Relaxed structures: Co2PtSiGe

Hydrostatic pressure was applied to Co2PtSiGe. The atoms and the lattice relaxed at each pressure.

Co2PtSiGe (Amm2), at 2 GPa, spin-polarized, relaxed in PBEsol (GPAW):
{"group": "Amm2", "cell": {"a": 5.093, "b": 3.447, "c": 7.795}, "sites": [["Co", "4c", 0.2261, 0, 0.6973], ["Ge", "2a", 0, 0, 0.995], ["Pt", "2b", 0.5, 0, 0.9885], ["Si", "2b", 0.5, 0, 0.2887]]}

Co2PtSiGe (Amm2), at 4 GPa, spin-polarized, relaxed in PBEsol (GPAW):
{"group": "Amm2", "cell": {"a": 5.08, "b": 3.425, "c": 7.78}, "sites": [["Co", "4c", 0.2258, 0, 0.6975], ["Ge", "2a", 0, 0, 0.9941], ["Pt", "2b", 0.5, 0, 0.9889], ["Si", "2b", 0.5, 0, 0.2888]]}

Co2PtSiGe (Amm2), at 6 GPa, spin-polarized, relaxed in PBEsol (GPAW):
{"group": "Amm2", "cell": {"a": 5.069, "b": 3.403, "c": 7.767}, "sites": [["Co", "4c", 0.2255, 0, 0.6977], ["Ge", "2a", 0, 0, 0.9933], ["Pt", "2b", 0.5, 0, 0.9892], ["Si", "2b", 0.5, 0, 0.2888]]}
